Relaxed structures: InAl2N3

In InAl2N3, one In atom in 6 was replaced by Ge, Cd or Hg. All runs used one cell of 36 atoms, in which the atoms and the lattice relaxed.

InAl2N3 (Cmc21), relaxed in PBE (VASP):
{"group": "Cmc2_1", "cell": {"a": 9.833, "b": 5.654, "c": 5.248}, "sites": [["Al", "8b", 0.1717, 0.3368, 0.0082], ["In", "4a", 0, 0.178, 0.5132], ["N", "4a", 0, 0.202, 0.0936], ["N", "8b", 0.1853, 0.3517, 0.6444]]}

Ge substituting for In in InAl2N3 (Cmc21), 1 in 6, relaxed in PBE (VASP):
36
Lattice="0 5.6332 5.2436 -4.8949 -2.8213 5.2486 4.8949 -2.8213 5.2486" pbc="T T T"
N 0 1.664 2.145
N -3.073 -1.985 4.495
N 3.073 -1.985 4.495
N -1.821 0.81 4.511
N 1.821 0.81 4.511
N 0 -1.686 4.722
N 0 3.964 4.778
Al -1.656 -0.947 5.213
Al 1.656 -0.947 5.213
In 0 1.814 5.177
N -3.069 -3.657 7.109
N 3.069 -3.657 7.109
N -3.097 1.981 7.083
N 3.097 1.981 7.083
N -1.659 -0.93 7.176
N 1.659 -0.93 7.176
N 0 -3.767 7.44
N 0 1.677 7.37
Ge 0 -1.82 7.833
Al -1.667 0.917 7.825
Al 1.667 0.917 7.825
In 0 3.818 7.779
Al -3.197 -1.928 7.852
Al 3.197 -1.928 7.852
N -1.824 0.835 9.723
N 1.824 0.835 9.723
N 0 -1.666 9.783
In 0 -3.811 10.43
Al -1.677 -0.919 10.417
Al 1.677 -0.919 10.417
In 0 1.828 10.43
Al -3.213 1.897 10.455
Al 3.213 1.897 10.455
In 0 -1.833 13.089
Al -1.68 0.933 13.084
Al 1.68 0.933 13.084

Cd substituting for In in InAl2N3 (Cmc21), 1 in 6, spin-polarized, relaxed in PBE (VASP):
36
Lattice="0 5.6698 5.2322 -4.9358 -2.8348 5.232 4.9358 -2.8348 5.232" pbc="T T T"
N 0 1.68 2.124
N -3.1 -1.995 4.479
N 3.1 -1.995 4.479
N -1.824 0.843 4.474
N 1.824 0.843 4.474
N 0 3.985 4.73
N 0 -1.684 4.758
Al -1.699 -0.92 5.199
Al 1.699 -0.92 5.199
In 0 1.83 5.154
N -3.109 -3.679 7.094
N 3.109 -3.679 7.094
N -1.897 -0.805 7.082
N 1.897 -0.805 7.082
N -3.092 1.995 7.095
N 3.092 1.995 7.095
N 0 1.694 7.361
Cd 0 -1.827 7.725
Al -3.239 -1.908 7.797
Al 3.239 -1.908 7.797
Al -1.688 0.917 7.807
Al 1.688 0.917 7.807
In 0 3.845 7.778
N -1.829 0.846 9.713
N 1.829 0.846 9.713
N 0 -1.686 10.083
In 0 -3.86 10.376
Al -1.719 -0.916 10.418
Al 1.719 -0.916 10.418
In 0 1.826 10.413
Al -3.242 1.91 10.417
Al 3.242 1.91 10.417
N 0 1.6 12.592
In 0 -1.828 12.98
Al -1.7 0.924 13.037
Al 1.7 0.924 13.037

Hg substituting for In in InAl2N3 (Cmc21), 1 in 6, spin-polarized, relaxed in PBE (VASP):
36
Lattice="0 5.674 5.2388 -4.9375 -2.8398 5.2419 4.9375 -2.8398 5.2419" pbc="T T T"
N 0 1.678 2.133
N -3.101 -1.999 4.486
N 3.101 -1.999 4.486
N -1.826 0.844 4.48
N 1.826 0.844 4.48
N 0 3.989 4.734
N 0 -1.684 4.754
Al -1.701 -0.92 5.2
Al 1.701 -0.92 5.2
In 0 1.831 5.159
N -3.11 -3.685 7.104
N 3.11 -3.685 7.104
N -1.923 -0.794 7.083
N 1.923 -0.794 7.083
N -3.087 1.996 7.109
N 3.087 1.996 7.109
N 0 1.695 7.368
Hg 0 -1.837 7.733
Al -3.241 -1.916 7.814
Al 3.241 -1.916 7.814
Al -1.685 0.919 7.821
Al 1.685 0.919 7.821
In 0 3.846 7.779
N -1.828 0.843 9.728
N 1.828 0.843 9.728
N 0 -1.695 10.155
In 0 -3.879 10.407
Al -1.728 -0.916 10.444
Al 1.728 -0.916 10.444
In 0 1.827 10.427
Al -3.242 1.909 10.431
Al 3.242 1.909 10.431
N 0 1.564 12.604
In 0 -1.835 13.001
Al -1.706 0.918 13.06
Al 1.706 0.918 13.06

Hg substituting for In in InAl2N3 (Cmc21), 1 in 6, spin-polarized, relaxed in r2SCAN (VASP):
36
Lattice="0 5.6331 5.1922 -4.899 -2.8192 5.1951 4.899 -2.8192 5.1951" pbc="T T T"
N 0 1.668 2.111
N -3.075 -1.984 4.447
N 3.075 -1.984 4.447
N -1.811 0.839 4.44
N 1.811 0.839 4.44
N 0 -1.673 4.712
N 0 3.96 4.693
In 0 1.818 5.111
Al -1.687 -0.912 5.153
Al 1.687 -0.912 5.153
N -3.086 -3.659 7.041
N 3.086 -3.659 7.041
N -1.904 -0.788 7.023
N 1.904 -0.788 7.023
N -3.064 1.981 7.047
N 3.064 1.981 7.047
N 0 1.686 7.302
Hg 0 -1.835 7.636
Al -3.215 -1.902 7.742
Al 3.215 -1.902 7.742
Al -1.672 0.912 7.75
Al 1.672 0.912 7.75
In 0 3.819 7.711
N -1.812 0.838 9.642
N 1.812 0.838 9.642
N 0 -1.681 10.083
In 0 -3.86 10.307
In 0 1.814 10.333
Al -3.215 1.896 10.338
Al 3.215 1.896 10.338
Al -1.726 -0.903 10.354
Al 1.726 -0.903 10.354
N 0 1.552 12.499
In 0 -1.821 12.887
Al -1.693 0.91 12.943
Al 1.693 0.91 12.943
